Crystal record: NbNF (Pmn21)

The starting structure is that of NbO2 (P4_2/mnm), with O replaced by equal parts of N and F in one ordered arrangement.

Method
Structure relaxed by r2SCAN in the program VASP. Also run on that structure: LDA (GPAW). Relaxed separately: PBEsol (Quantum ESPRESSO) and the machine-learned potential SevenNet-0.

Computing times, on virtual CPUs of a shared Intel Xeon server
Method | k-points | One run
r2SCAN (VASP) | 13×7×8 | not given
r2SCAN (GPAW) | 13×7×8 | 3.8 min on 8 CPUs
PBEsol (Quantum ESPRESSO) | 13×7×8 | not given
LDA (GPAW) | 13×7×8 | 6.1 min on 2 CPUs
TPSS (VASP) | 13×7×8 | not given
SevenNet-0 | n/a | under 1 s on 1 CPU
One run is the wall time to compute the 6-atom cell from scratch, at fixed geometry with those k-points, plus any analysis of its bands, orbitals and charges, which differs between methods.

A machine-learned potential finds that this structure, once disturbed, distorts and gains at least 38 meV per atom. The density of states is a broadened average over interpolated bands, and can be 20% or more from the value at the Fermi level itself.

Structure
The crystal is orthorhombic (Pmn21). Its primitive cell in JSON:
{"lattice_angstrom": [[2.9881, 0.0, 0.0], [0.0, 5.3399, 0.0], [0.0, 0.0, 4.7989]], "species": ["N", "N", "F", "F", "Nb", "Nb"], "fractional": [[0.0, 0.4038, 0.7413], [0.5, 0.5962, 0.2413], [0.0, 0.0592, 0.2885], [0.5, 0.9408, 0.7885], [0.5, 0.3114, 0.4702], [0.0, 0.6886, 0.9702]]}

Properties
Property | r2SCAN | PBEsol | SevenNet-0 | LDA
Formation energy (eV/atom) | −1.899 | −1.708 | −1.658 | n/a
Volume per atom (Å³) | 12.76 | 12.56 | 13.29 | n/a
Bulk modulus (GPa) | n/a | n/a | 129 | n/a
Density of states at E_F (states/eV per atom) | 0.30 | 0.38 | n/a | 0.40

It has no band gap in r2SCAN, and the states at the Fermi level are mainly Nb d.

Stability
At 0 K, SevenNet-0 finds no imaginary vibration in a supercell of 48 atoms.